Crystal record: HgPBr (Cm)

The starting structure is that of AuTe2 (C2/m), with Au replaced by Hg and Te replaced by equal parts of P and Br in one ordered arrangement.

Method
Structure relaxed by PBE+D3(BJ) in the program Quantum ESPRESSO.

Computing times, on virtual CPUs of a shared server
Method | k-points | One run
PBE+D3(BJ) (Quantum ESPRESSO) | 10×10×7 | 60 s on 6 CPUs
One run is the wall time to compute the 3-atom cell from scratch, at fixed geometry with those k-points, plus any analysis of its bands, orbitals and charges, which differs between methods.

The relaxed crystal lies within 0.1 Å of the higher symmetry R3m. In a test of crystals so near a higher symmetry, about one in twenty had stopped over 1 meV per atom short of its minimum. The density of states is a broadened average over interpolated bands, and can be 20% or more from the value at the Fermi level itself. The formation energy's elemental references include the Br2 molecule and orthorhombic P.

Properties
Property | PBE+D3(BJ)
Formation energy (eV/atom) | −0.071
Volume per atom (Å³) | 28.47
Density of states at E_F (states/eV per atom) | 0.12

It has no band gap in PBE+D3(BJ).

Stability
At 0 K, PBE+D3(BJ) in the program VASP finds no imaginary vibration at the zone centre.

Structure
The crystal is monoclinic (Cm). Its primitive cell in extended XYZ format, in Å:
3
Lattice="3.6957 -2.1846 0.9436 3.6957 2.1846 0.9436 1.2469 0 5.6073" pbc="T T T"
P 5.531 0 5.995
Br 3.702 0 2.627
Hg 8.043 0 6.366